Magnetic moments of EuRh6Ge4 (P-6m2)

The starting structure is that of HoRh6Ge4 (P-6m2), with Ho replaced by Eu.

VASP relaxed the atoms and the lattice in PBE+U, with PBE PAW potentials (Ge_d, Rh_pv, Eu), a 520 eV cutoff, Gaussian smearing of 0.1 eV, U = 6 eV on Eu f and 4×4×7 k-points along the computed cell's own vectors. The spins are collinear and spin–orbit coupling is left out, so no moment has an orbital part. An atom's moment is the part within a sphere round it, so the atoms' moments needn't add up to the cell's. In a test, a search of spin orders like the one below ended with antiparallel spins for three in four known antiferromagnets, and with parallel ones for seven in eight ferromagnets.

Computing times, on virtual CPUs of a shared server
Method | k-points | Work | Runs | Total CPU time
PBE+U (VASP) | 4×4×7 | 1 cell of 11 atoms, relaxed | 6 | 44 h
A total includes any relaxation, mostly from another method's geometry, and further runs for band edges, spin states, other properties or references, whose cells and meshes can differ.

The PBE+U formation energy is against the pure elements, each relaxed by the same method, and has no fitted corrections. In a test on known compounds, such values lay typically 0.05 eV per atom from measured enthalpies, and over 0.18 in one case of ten. It doesn't show whether the crystal is stable against other compounds.

The crystal is hexagonal (P-6m2). Its 11-atom cell in extended XYZ format, in Å:
11
Lattice="7.2426 0 0 -3.6213 6.2723 0 0 0 3.8883" pbc="T T T"
Ge 5.085 1.246 1.944
Ge 3.621 3.781 1.944
Ge 2.158 1.246 1.944
Ge 0 4.182 0
Rh 2.175 2.926 0
Rh 3.621 0.42 0
Rh 5.068 2.926 0
Rh -1.428 5.006 1.944
Rh 0 2.532 1.944
Rh 1.428 5.006 1.944
Eu 0 0 0

Spin moments in μB, in the same order of atoms:
PBE+U: 0.00 0.00 0.00 0.00 −0.01 −0.01 −0.01 −0.02 −0.02 −0.02 6.69

Property | Method and value
Net spin moment of the 11-atom cell | PBE+U gives 6.95 μB
Formation energy | PBE+U gives −0.649 eV/atom
Volume | PBE+U gives 16.06 Å³ per atom

In PBE+U the state given has parallel spins, and no gap or one of under 0.1 eV. Its spins started with sizes of 7 μB on Eu. The crystal was first relaxed from a start with parallel spins, and two other patterns of signs were then tried at that geometry. The first state is the one given. The nearest other had antiparallel spins that cancel, and lay within 1 meV per atom of Eu of it, above or below. So small a difference leaves the true order open. The relaxation kept the symmetry of the atoms and their starting spins. Any distortions of under 0.02 Å were then averaged out.